Relaxed structures: Mg2Zn2STe3

In Mg2Zn2STe3, every S atom was replaced by O or Se. Each began in the structure of Mg2Zn2STe3, and the atoms and the lattice relaxed within its symmetry.

Mg2Zn2STe3 (Cm), relaxed in r2SCAN (our DFT code):
{"group": "Cm", "cell": {"a": 14.393, "b": 4.294, "c": 7.459, "beta": 100.58}, "sites": [["Mg", "2a", 0.1023, 0, 0.3643], ["Mg", "2a", 0.38, 0.5, 0.6018], ["S", "2a", 0.4294, 0.5, 0.2999], ["Te", "2a", 0.1834, 0.5, 0.5627], ["Te", "2a", 0.1952, 0, 0.0683], ["Te", "2a", 0.4458, 0, 0.8294], ["Zn", "2a", 0.1327, 0.5, 0.8808], ["Zn", "2a", 0.3812, 0, 0.1429]]}

Mg2Zn2STe3 (Cm), relaxed in vdW-DF3-opt2 (Quantum ESPRESSO):
{"group": "Cm", "cell": {"a": 14.392, "b": 4.295, "c": 7.456, "beta": 100.59}, "sites": [["Mg", "2a", 0.1019, 0, 0.3647], ["Mg", "2a", 0.3803, 0.5, 0.6017], ["S", "2a", 0.4292, 0.5, 0.2997], ["Te", "2a", 0.1837, 0.5, 0.5617], ["Te", "2a", 0.1949, 0, 0.0694], ["Te", "2a", 0.4457, 0, 0.8289], ["Zn", "2a", 0.1331, 0.5, 0.8806], ["Zn", "2a", 0.3813, 0, 0.1433]]}

Mg2Zn2OTe3 (Cm), unstable to distortion according to a learned potential, relaxed in PBEsol (our DFT code) (doubtful: two programs disagree under PBEsol):
{"group": "Cm", "cell": {"a": 14.229, "b": 4.201, "c": 6.835, "beta": 109.31}, "sites": [["Mg", "2a", 0.1278, 0, 0.4771], ["Mg", "2a", 0.428, 0.5, 0.6514], ["O", "2a", 0.0691, 0, 0.6998], ["Te", "2a", 0.053, 0.5, 0.1763], ["Te", "2a", 0.2876, 0.5, 0.8753], ["Te", "2a", 0.3228, 0, 0.4362], ["Zn", "2a", 0.1018, 0.5, 0.837], ["Zn", "2a", 0.3599, 0, 0.0968]]}

Mg2Zn2SeTe3 (Cm), relaxed in PBEsol (our DFT code):
{"group": "Cm", "cell": {"a": 14.441, "b": 4.312, "c": 7.531, "beta": 100.15}, "sites": [["Mg", "2a", 0.1092, 0, 0.3666], ["Mg", "2a", 0.3792, 0.5, 0.6119], ["Se", "2a", 0.4286, 0.5, 0.2971], ["Te", "2a", 0.184, 0.5, 0.5681], ["Te", "2a", 0.1937, 0, 0.0624], ["Te", "2a", 0.4462, 0, 0.8297], ["Zn", "2a", 0.1311, 0.5, 0.8814], ["Zn", "2a", 0.3781, 0, 0.133]]}

Mg2Zn2SeTe3 (Cm), relaxed in vdW-DF3-opt2 (Quantum ESPRESSO):
{"group": "Cm", "cell": {"a": 14.52, "b": 4.347, "c": 7.565, "beta": 100.2}, "sites": [["Mg", "2a", 0.1095, 0, 0.3676], ["Mg", "2a", 0.379, 0.5, 0.612], ["Se", "2a", 0.4295, 0.5, 0.2992], ["Te", "2a", 0.1843, 0.5, 0.5661], ["Te", "2a", 0.1931, 0, 0.0635], ["Te", "2a", 0.4453, 0, 0.8275], ["Zn", "2a", 0.1311, 0.5, 0.8806], ["Zn", "2a", 0.3782, 0, 0.1335]]}

Mg2Zn2SeTe3 (Cm), held on the lattice of Mg2Zn2STe3, relaxed in r2SCAN (our DFT code):
{"group": "Cm", "cell": {"a": 14.394, "b": 4.295, "c": 7.46, "beta": 100.58}, "sites": [["Mg", "2a", 0.1091, 0, 0.3666], ["Mg", "2a", 0.3786, 0.5, 0.6112], ["Se", "2a", 0.4294, 0.5, 0.299], ["Te", "2a", 0.1842, 0.5, 0.5667], ["Te", "2a", 0.1937, 0, 0.064], ["Te", "2a", 0.4455, 0, 0.828], ["Zn", "2a", 0.1309, 0.5, 0.8811], ["Zn", "2a", 0.3786, 0, 0.1335]]}

Mg2Zn2SeTe3 (Cm), held on the lattice of Mg2Zn2STe3, relaxed in PBEsol (our DFT code):
{"group": "Cm", "cell": {"a": 14.324, "b": 4.258, "c": 7.422, "beta": 100.57}, "sites": [["Mg", "2a", 0.1085, 0, 0.366], ["Mg", "2a", 0.3788, 0.5, 0.6109], ["Se", "2a", 0.4284, 0.5, 0.2968], ["Te", "2a", 0.1843, 0.5, 0.5682], ["Te", "2a", 0.1941, 0, 0.0641], ["Te", "2a", 0.4464, 0, 0.8294], ["Zn", "2a", 0.1311, 0.5, 0.8819], ["Zn", "2a", 0.3784, 0, 0.1327]]}
